Relaxed structures: ZnS

In ZnS, one Zn atom in 18 (site 3 of 6) was replaced by Cd or In. All runs used one cell of 36 atoms, in which the atoms and the lattice relaxed.

ZnS (Cm), relaxed in PBE (VASP):
{"group": "Cm", "cell": {"a": 6.667, "b": 3.849, "c": 19.016, "beta": 96.72}, "sites": [["S", "2a", 0.0416, 0, 0.1252], ["S", "2a", 0.0973, 0.5, 0.7917], ["S", "2a", 0.2081, 0, 0.6248], ["S", "2a", 0.3194, 0, 0.9582], ["S", "2a", 0.3195, 0.5, 0.4582], ["S", "2a", 0.4306, 0, 0.2917], ["Zn", "2a", 0, 0, 0.0001], ["Zn", "2a", 0.0554, 0.5, 0.6667], ["Zn", "2a", 0.1667, 0, 0.4999], ["Zn", "2a", 0.2779, 0.5, 0.3334], ["Zn", "2a", 0.2779, 0, 0.8334], ["Zn", "2a", 0.3888, 0, 0.1669]]}

Cd substituting for Zn (site 3 of 6) in ZnS (Cm), 1 in 18, relaxed in PBE (VASP):
36
Lattice="-5.8008 3.3486 -0.0001 5.8012 3.3493 0.0002 -1.9343 -1.1168 -18.9739" pbc="T T T"
S -3.87 2.089 -16.665
S -0.126 2.302 -16.665
S 3.988 2.302 -16.666
Zn -1.936 1.114 -15.796
Cd 1.931 1.115 -15.811
Zn -0.003 4.464 -15.796
S -1.935 1.115 -13.427
S -0.001 4.465 -13.427
S 1.933 1.116 -13.277
Zn -0.021 -0.012 -12.602
Zn -1.914 3.336 -12.601
Zn 1.933 3.373 -12.601
S -0.009 -0.005 -10.242
S -1.924 3.342 -10.242
S 1.933 3.36 -10.241
Zn -3.867 2.239 -9.463
Zn 0.006 2.229 -9.463
Zn 3.862 2.23 -9.47
S -3.866 2.235 -7.104
S 0.003 2.232 -7.104
S 3.866 2.232 -7.112
Zn -1.932 1.113 -6.327
Zn 1.939 1.119 -6.322
Zn -0.002 4.468 -6.327
S -1.932 1.109 -3.964
S 1.941 1.121 -3.96
S -0.005 4.47 -3.964
Zn -3.865 2.232 -3.201
Zn 0.001 2.235 -3.201
Zn 3.868 2.233 -3.156
S -3.867 2.232 -0.849
S 0 2.233 -0.849
S 3.867 2.232 -0.786
Zn 0.022 0.012 -0.05
Zn -1.934 3.322 -0.048
Zn 1.911 3.362 -0.048

In substituting for Zn (site 3 of 6) in ZnS (Cm), 1 in 18, spin-polarized, relaxed in PBE (VASP):
36
Lattice="-5.8171 3.3596 -0.0011 5.8161 3.3579 0.0022 -1.9441 -1.1224 -19.0759" pbc="T T T"
S -3.887 2.007 -16.81
S -0.206 2.348 -16.809
S 4.056 2.342 -16.801
Zn -1.948 1.114 -15.868
In 1.922 1.11 -15.884
Zn -0.01 4.474 -15.867
S -1.938 1.12 -13.492
S 0 4.479 -13.491
S 1.942 1.121 -13.228
Zn -0.033 -0.019 -12.629
Zn -1.903 3.338 -12.627
Zn 1.938 3.401 -12.626
S -0.016 -0.009 -10.269
S -1.922 3.348 -10.268
S 1.938 3.379 -10.267
Zn 0.01 2.233 -9.491
Zn 3.867 2.233 -9.499
Zn -3.878 2.252 -9.493
S -3.877 2.245 -7.131
S 0.004 2.238 -7.13
S 3.875 2.237 -7.14
Zn -1.938 1.115 -6.362
Zn 1.945 1.123 -6.351
Zn -0.005 4.482 -6.361
S -1.94 1.107 -3.996
S 1.948 1.124 -3.988
S -0.012 4.483 -3.994
Zn -3.879 2.238 -3.25
Zn -0.003 2.239 -3.249
Zn 3.877 2.238 -3.177
S -3.882 2.238 -0.894
S -0.004 2.236 -0.893
S 3.874 2.237 -0.793
Zn 0.031 0.018 -0.092
Zn -1.942 3.316 -0.097
Zn 1.899 3.378 -0.095
